Relaxed structures: TaWN2

In TaWN2, every W atom was replaced by Ti, V or Mo. Each began in the structure of TaWN2, and the atoms and the lattice relaxed within its symmetry.

TaWN2 (Pmn21), relaxed in r2SCAN (our DFT code):
{"group": "Pmn2_1", "cell": {"a": 3.082, "b": 5.164, "c": 6.2}, "sites": [["N", "2a", 0, 0.087, 0.0318], ["N", "2a", 0, 0.4496, 0.5251], ["Ta", "2a", 0, 0.0856, 0.3574], ["W", "2a", 0, 0.4228, 0.8357]]}

TaWN2 (Pmn21), relaxed in rMS-RPBEl (VASP):
{"group": "Pmn2_1", "cell": {"a": 3.066, "b": 5.156, "c": 6.257}, "sites": [["N", "2a", 0, 0.0872, 0.0324], ["N", "2a", 0, 0.4494, 0.526], ["Ta", "2a", 0, 0.0863, 0.3561], ["W", "2a", 0, 0.4216, 0.8355]]}

TaTiN2 (Pmn21), unstable to distortion according to a learned potential, relaxed in PBEsol (our DFT code):
{"group": "Pmn2_1", "cell": {"a": 3.135, "b": 5.555, "c": 5.688}, "sites": [["N", "2a", 0, 0.0987, 0.0098], ["N", "2a", 0, 0.4193, 0.5175], ["Ta", "2a", 0, 0.0941, 0.3568], ["Ti", "2a", 0, 0.4285, 0.8658]]}

TaTiN2 (Pmn21), unstable to distortion according to a learned potential, relaxed in rMS-RPBEl (VASP):
{"group": "Pmn2_1", "cell": {"a": 3.162, "b": 5.586, "c": 5.764}, "sites": [["N", "2a", 0, 0.097, 0.0096], ["N", "2a", 0, 0.4158, 0.5195], ["Ta", "2a", 0, 0.094, 0.3532], ["Ti", "2a", 0, 0.4323, 0.8677]]}

TaVN2 (Pmn21), relaxed in PBEsol (our DFT code):
{"group": "Pmn2_1", "cell": {"a": 3.089, "b": 5.477, "c": 5.491}, "sites": [["N", "2a", 0, 0.1098, 0.965], ["N", "2a", 0, 0.3924, 0.5571], ["Ta", "2a", 0, 0.0976, 0.3219], ["V", "2a", 0, 0.4719, 0.906]]}

TaVN2 (Pmn21), relaxed in rMS-RPBEl (VASP):
{"group": "Pmn2_1", "cell": {"a": 3.092, "b": 5.561, "c": 5.564}, "sites": [["N", "2a", 0, 0.1061, 0.967], ["N", "2a", 0, 0.3894, 0.5581], ["Ta", "2a", 0, 0.1037, 0.3199], ["V", "2a", 0, 0.4738, 0.9049]]}

TaMoN2 (Pmn21), unstable to distortion according to a learned potential, relaxed in PBEsol (our DFT code):
{"group": "Pmn2_1", "cell": {"a": 3.175, "b": 5.136, "c": 5.989}, "sites": [["Mo", "2a", 0, 0.4263, 0.8382], ["N", "2a", 0, 0.0795, 0.0309], ["N", "2a", 0, 0.4643, 0.5164], ["Ta", "2a", 0, 0.0916, 0.3646]]}

TaMoN2 (Pmn21), unstable to distortion according to a learned potential, relaxed in rMS-RPBEl (VASP):
{"group": "Pmn2_1", "cell": {"a": 3.189, "b": 5.154, "c": 6.056}, "sites": [["Mo", "2a", 0, 0.4274, 0.8379], ["N", "2a", 0, 0.0751, 0.0311], ["N", "2a", 0, 0.465, 0.5183], ["Ta", "2a", 0, 0.0928, 0.3627]]}

TaTiN2 (Pmn21), held on the lattice of TaWN2, relaxed in r2SCAN (our DFT code):
{"group": "Pmn2_1", "cell": {"a": 3.081, "b": 5.163, "c": 6.201}, "sites": [["N", "2a", 0, 0.0902, 0.0252], ["N", "2a", 0, 0.4251, 0.5181], ["Ta", "2a", 0, 0.0881, 0.3497], ["Ti", "2a", 0, 0.4255, 0.8569]]}

TaTiN2 (Pmn21), held on the lattice of TaWN2, relaxed in PBEsol (our DFT code):
{"group": "Pmn2_1", "cell": {"a": 3.058, "b": 5.143, "c": 6.186}, "sites": [["N", "2a", 0, 0.0885, 0.0262], ["N", "2a", 0, 0.427, 0.5184], ["Ta", "2a", 0, 0.0874, 0.3514], ["Ti", "2a", 0, 0.4223, 0.8541]]}

TaTiN2 (Pmn21), held on the lattice of TaWN2, relaxed in rMS-RPBEl (VASP):
{"group": "Pmn2_1", "cell": {"a": 3.066, "b": 5.156, "c": 6.256}, "sites": [["N", "2a", 0, 0.0885, 0.0272], ["N", "2a", 0, 0.4251, 0.5186], ["Ta", "2a", 0, 0.0874, 0.3498], ["Ti", "2a", 0, 0.4228, 0.8544]]}
